Relaxed structures: Sc3Hf9Al23Ga

A second Ga atom was put on Al sites at different distances from the first, in Ga-doped ScHf3Al8. All runs used one cell of 36 atoms, in which the atoms and the lattice relaxed.

Sc3Hf9Al23Ga (Cm), relaxed in r2SCAN:
{"group": "Cm", "cell": {"a": 9.129, "b": 15.813, "c": 9.123, "beta": 109.47}, "sites": [["Al", "2a", 0.1877, 0.5, 0.0634], ["Al", "2a", 0.4369, 0, 0.8113], ["Al", "2a", 0.4381, 0.5, 0.3144], ["Al", "4b", 0.1868, 0.4167, 0.8113], ["Al", "4b", 0.1872, 0.2498, 0.8113], ["Al", "4b", 0.1873, 0.0832, 0.8114], ["Al", "4b", 0.1877, 0.3333, 0.5631], ["Al", "4b", 0.1878, 0.1667, 0.0634], ["Al", "4b", 0.1882, 0.0834, 0.3144], ["Al", "4b", 0.1883, 0.2497, 0.3147], ["Al", "4b", 0.1887, 0.4168, 0.3147], ["Al", "4b", 0.4373, 0.3335, 0.8113], ["Al", "4b", 0.4378, 0.1666, 0.3147], ["Ga", "2a", 0.1876, 0, 0.5628], ["Hf", "2a", 0.0004, 0.5, 0.4996], ["Hf", "2a", 0.3742, 0.5, 0.6242], ["Hf", "2a", 0.3756, 0, 0.1278], ["Hf", "4b", 0.3749, 0.1669, 0.6241], ["Hf", "4b", 0.3762, 0.3335, 0.1283], ["Hf", "4b", 0.4997, 0.3331, 0.4997], ["Sc", "2a", 0.0004, 0, 0.0004], ["Sc", "4b", 0.4999, 0.1665, 0.0001]]}

Sc3Hf9Al23Ga (Cm), relaxed in PBEsol:
{"group": "Cm", "cell": {"a": 9.097, "b": 15.759, "c": 9.091, "beta": 109.47}, "sites": [["Al", "2a", 0.1877, 0.5, 0.0633], ["Al", "2a", 0.4368, 0, 0.8113], ["Al", "2a", 0.4381, 0.5, 0.3144], ["Al", "4b", 0.1868, 0.4167, 0.8115], ["Al", "4b", 0.1873, 0.2498, 0.8114], ["Al", "4b", 0.1873, 0.0832, 0.8113], ["Al", "4b", 0.1877, 0.3333, 0.5631], ["Al", "4b", 0.1878, 0.1667, 0.0633], ["Al", "4b", 0.1881, 0.0833, 0.3145], ["Al", "4b", 0.1882, 0.2497, 0.3146], ["Al", "4b", 0.1886, 0.4168, 0.3146], ["Al", "4b", 0.4373, 0.3335, 0.8115], ["Al", "4b", 0.4378, 0.1666, 0.3146], ["Ga", "2a", 0.1876, 0, 0.5628], ["Hf", "2a", 0.0003, 0.5, 0.4996], ["Hf", "2a", 0.3743, 0.5, 0.6243], ["Hf", "2a", 0.3756, 0, 0.1278], ["Hf", "4b", 0.3749, 0.1669, 0.6242], ["Hf", "4b", 0.3762, 0.3335, 0.1283], ["Hf", "4b", 0.4997, 0.3331, 0.4997], ["Sc", "2a", 0.0004, 0, 0.0004], ["Sc", "4b", 0.4999, 0.1665, 0.0001]]}

Sc3Hf9Al22Ga2 (P1), close pair, relaxed in r2SCAN:
36
Lattice="7.9014 -4.558 0.0016 7.9018 4.5587 0.0002 -2.6328 1.518 8.6008" pbc="T T T"
Sc 0.001 0.001 0.004
Sc 5.266 0.001 0.002
Al 5.264 -3.034 0.545
Al 2.635 1.529 0.547
Al 7.904 1.521 0.543
Hf 7.904 -1.523 1.103
Hf 5.267 3.039 1.102
Hf 10.533 3.035 1.104
Al 6.585 -3.797 2.706
Al 5.27 -1.524 2.708
Al 10.534 -1.524 2.712
Al 1.318 0.759 2.702
Al 3.947 0.757 2.704
Al 6.588 0.762 2.706
Al 9.216 0.762 2.708
Al 11.857 0.76 2.709
Al 7.902 3.037 2.699
Hf 2.636 -1.521 4.299
Hf 7.902 -1.515 4.298
Hf 5.267 3.037 4.299
Al 5.27 -0.004 4.844
Al 10.534 -0.003 4.846
Ga 7.902 4.551 4.836
Hf 2.64 1.517 5.365
Hf 7.901 1.514 5.372
Hf 13.164 1.518 5.367
Al 1.313 -0.755 6.975
Al 3.949 -0.759 6.98
Al 6.587 -0.764 6.981
Al 9.217 -0.764 6.981
Ga 0.001 1.519 7.002
Al 5.27 1.521 6.976
Al 10.535 1.521 6.979
Al 3.954 3.799 6.98
Al 6.59 3.804 6.975
Sc 7.903 1.522 8.599

Sc3Hf9Al22Ga2 (P1), close pair, relaxed in PBEsol:
36
Lattice="7.8739 -4.5418 0.0017 7.8744 4.5426 0.0001 -2.6236 1.5124 8.5701" pbc="T T T"
Sc 0.002 0.002 0.004
Sc 5.247 0.001 0.001
Al 5.246 -3.023 0.543
Al 2.626 1.521 0.544
Al 7.877 1.516 0.541
Hf 7.877 -1.518 1.098
Hf 5.249 3.028 1.097
Hf 10.497 3.025 1.098
Al 6.562 -3.783 2.696
Al 5.252 -1.519 2.697
Al 10.497 -1.519 2.702
Al 1.313 0.756 2.693
Al 3.933 0.755 2.693
Al 6.565 0.759 2.695
Al 9.184 0.759 2.697
Al 11.816 0.757 2.698
Al 7.874 3.026 2.69
Hf 2.626 -1.515 4.284
Hf 7.875 -1.511 4.284
Hf 5.25 3.027 4.284
Al 5.252 -0.004 4.827
Al 10.498 -0.003 4.829
Ga 7.875 4.537 4.819
Hf 2.63 1.511 5.347
Hf 13.12 1.512 5.349
Hf 7.874 1.509 5.353
Al 1.309 -0.751 6.951
Al 3.936 -0.756 6.957
Al 6.564 -0.763 6.956
Al 9.185 -0.763 6.957
Ga 0.001 1.513 6.974
Al 5.252 1.516 6.953
Al 10.498 1.516 6.955
Al 3.94 3.786 6.956
Al 6.568 3.791 6.951
Sc 7.876 1.517 8.568

Sc3Hf9Al22Ga2 (P1), middle pair, relaxed in r2SCAN:
36
Lattice="7.8939 -4.5576 -0.0029 7.8998 4.5678 -0.0016 -2.6337 1.5204 8.598" pbc="T T T"
Sc 0.005 0.001 0.005
Sc 5.263 0.002 0.001
Sc 10.528 0.005 0
Al 5.26 -3.034 0.543
Al 2.632 1.525 0.546
Al 7.893 1.524 0.543
Hf 7.895 -1.518 1.104
Hf 10.523 3.047 1.094
Hf 5.268 3.053 1.099
Al 6.577 -3.798 2.7
Al 5.265 -1.521 2.705
Al 10.528 -1.521 2.702
Al 1.32 0.761 2.702
Ga 3.949 0.762 2.698
Al 6.583 0.768 2.705
Al 9.211 0.771 2.702
Al 11.849 0.769 2.702
Al 7.898 3.047 2.7
Hf 7.896 -1.512 4.291
Hf 5.266 3.046 4.298
Hf 10.534 3.042 4.296
Ga 0.002 0 4.838
Al 5.26 0.005 4.837
Al 10.53 0.005 4.838
Hf 5.257 -3.031 5.362
Hf 2.633 1.528 5.368
Hf 7.893 1.52 5.362
Al 1.312 -0.757 6.975
Al 3.942 -0.754 6.97
Al 6.578 -0.758 6.972
Al 9.211 -0.758 6.976
Al 0.001 1.519 6.979
Al 5.264 1.528 6.97
Al 10.526 1.53 6.973
Al 3.951 3.807 6.975
Al 6.583 3.808 6.975

Sc3Hf9Al22Ga2 (P1), middle pair, relaxed in PBEsol:
36
Lattice="7.8659 -4.5414 -0.003 7.872 4.5519 -0.0016 -2.6245 1.5151 8.5677" pbc="T T T"
Sc 0.005 0.001 0.005
Sc 5.244 0.002 0.002
Sc 10.491 0.005 0
Al 5.242 -3.023 0.541
Al 2.623 1.519 0.544
Al 7.865 1.519 0.541
Hf 7.867 -1.512 1.099
Hf 5.249 3.042 1.095
Hf 10.486 3.038 1.09
Al 6.554 -3.784 2.691
Al 5.245 -1.514 2.694
Al 10.492 -1.516 2.691
Al 1.316 0.758 2.693
Ga 3.934 0.759 2.688
Al 6.558 0.766 2.694
Al 9.178 0.767 2.692
Al 11.807 0.766 2.691
Al 7.87 3.037 2.691
Hf 7.868 -1.507 4.276
Hf 5.248 3.035 4.282
Hf 10.497 3.032 4.281
Ga 0.001 0 4.821
Al 5.241 0.006 4.819
Al 10.492 0.005 4.821
Hf 5.239 -3.021 5.344
Hf 2.623 1.522 5.349
Hf 7.865 1.516 5.343
Al 1.307 -0.754 6.95
Al 3.928 -0.751 6.947
Al 6.555 -0.755 6.948
Al 5.245 1.522 6.947
Al 10.489 1.525 6.949
Al 9.179 -0.755 6.952
Al 0.001 1.514 6.955
Al 3.937 3.794 6.952
Al 6.56 3.795 6.95

Sc3Hf9Al22Ga2 (P1), far pair, relaxed in r2SCAN:
36
Lattice="7.9038 -4.5631 0.0016 7.9041 4.5637 0.0008 -2.6333 1.5203 8.5854" pbc="T T T"
Sc 5.269 0 0.001
Sc 10.537 0.004 0.002
Sc 7.906 4.561 0.004
Al 5.269 -3.042 0.545
Al 2.636 1.522 0.544
Ga 7.904 1.52 0.543
Hf 2.636 -1.518 1.101
Hf 7.904 -1.527 1.106
Hf 5.268 3.046 1.105
Al 5.274 -1.524 2.7
Al 10.535 -1.524 2.7
Al 1.317 0.758 2.697
Al 3.95 0.762 2.699
Al 6.592 0.765 2.701
Al 9.217 0.765 2.702
Al 11.858 0.762 2.7
Al 14.491 0.759 2.698
Al 7.905 3.039 2.699
Hf 7.905 -1.515 4.289
Hf 5.268 3.039 4.29
Hf 10.542 3.039 4.289
Ga 0.002 0 4.832
Al 5.269 -0.001 4.835
Al 10.539 0 4.836
Hf 2.642 1.525 5.361
Hf 7.902 1.518 5.36
Hf 13.17 1.521 5.364
Al 3.951 -0.757 6.97
Al 6.588 -0.761 6.97
Al 9.224 -0.766 6.97
Al -0.001 1.516 6.969
Al 5.273 1.525 6.968
Al 10.54 1.521 6.971
Al 3.957 3.803 6.968
Al 6.588 3.803 6.968
Al 9.218 3.802 6.97

Sc3Hf9Al22Ga2 (P1), far pair, relaxed in PBEsol:
36
Lattice="7.8761 -4.5472 0.0016 7.8765 4.5479 0.0008 -2.624 1.5149 8.5545" pbc="T T T"
Sc 5.251 0.001 0.001
Sc 10.499 0.005 0.002
Sc 7.879 4.544 0.004
Al 5.25 -3.031 0.543
Al 2.626 1.516 0.542
Ga 7.877 1.515 0.541
Hf 2.626 -1.513 1.096
Hf 7.876 -1.521 1.101
Hf 5.251 3.035 1.101
Al 5.255 -1.518 2.689
Al 10.498 -1.518 2.689
Al 1.312 0.755 2.687
Al 3.937 0.759 2.688
Al 6.569 0.763 2.689
Al 9.185 0.763 2.69
Al 11.817 0.759 2.69
Al 14.441 0.756 2.689
Al 7.877 3.029 2.688
Hf 7.877 -1.51 4.274
Hf 5.251 3.029 4.275
Hf 10.504 3.029 4.273
Ga 0.001 0 4.815
Al 5.251 -0.001 4.818
Al 10.503 0 4.819
Hf 2.632 1.519 5.342
Hf 7.874 1.514 5.34
Hf 13.125 1.515 5.345
Al 3.937 -0.754 6.946
Al 6.565 -0.758 6.946
Al 9.192 -0.763 6.946
Al -0.001 1.511 6.943
Al 5.254 1.519 6.946
Al 10.503 1.516 6.947
Al 3.943 3.789 6.945
Al 6.565 3.79 6.944
Al 9.186 3.789 6.944
